Relaxed structures: Pb4SnSTe4

In Pb4SnSTe4, every Pb atom was replaced by Ge or Cd. Each began in the structure of Pb4SnSTe4, and the atoms and the lattice relaxed within its symmetry.

Pb4SnSTe4 (R-3m), relaxed in r2SCAN (VASP):
{"group": "R-3m", "cell": {"a": 4.518, "c": 55.273}, "sites": [["Pb", "6c", 0, 0, 0.0985], ["Pb", "6c", 0, 0, 0.305], ["S", "3a", 0, 0, 0], ["Sn", "3b", 0, 0, 0.5], ["Te", "6c", 0, 0, 0.1996], ["Te", "6c", 0, 0, 0.3969]]}

Ge4SnSTe4 (R-3m), unstable to distortion according to a learned potential, relaxed in PBEsol (VASP):
{"group": "R-3m", "cell": {"a": 4.147, "c": 50.776}, "sites": [["Ge", "6c", 0, 0, 0.094], ["Ge", "6c", 0, 0, 0.3069], ["S", "3a", 0, 0, 0], ["Sn", "3b", 0, 0, 0.5], ["Te", "6c", 0, 0, 0.2057], ["Te", "6c", 0, 0, 0.3936]]}

Cd4SnSTe4 (R-3m), unstable to distortion according to a learned potential, relaxed in PBEsol (VASP):
{"group": "R-3m", "cell": {"a": 4.194, "c": 51.536}, "sites": [["Cd", "6c", 0, 0, 0.0945], ["Cd", "6c", 0, 0, 0.306], ["S", "3a", 0, 0, 0], ["Sn", "3b", 0, 0, 0.5], ["Te", "6c", 0, 0, 0.2032], ["Te", "6c", 0, 0, 0.3958]]}

Cd4SnSTe4 (R-3m), held on the lattice of Pb4SnSTe4, relaxed in r2SCAN (VASP):
{"group": "R-3m", "cell": {"a": 4.517, "c": 55.278}, "sites": [["Cd", "6c", 0, 0, 0.0946], ["Cd", "6c", 0, 0, 0.3055], ["S", "3a", 0, 0, 0], ["Sn", "3b", 0, 0, 0.5], ["Te", "6c", 0, 0, 0.2027], ["Te", "6c", 0, 0, 0.3963]]}

Cd4SnSTe4 (R-3m), held on the lattice of Pb4SnSTe4, relaxed in PBEsol (VASP):
{"group": "R-3m", "cell": {"a": 4.455, "c": 54.534}, "sites": [["Cd", "6c", 0, 0, 0.0941], ["Cd", "6c", 0, 0, 0.3058], ["S", "3a", 0, 0, 0], ["Sn", "3b", 0, 0, 0.5], ["Te", "6c", 0, 0, 0.2024], ["Te", "6c", 0, 0, 0.3967]]}
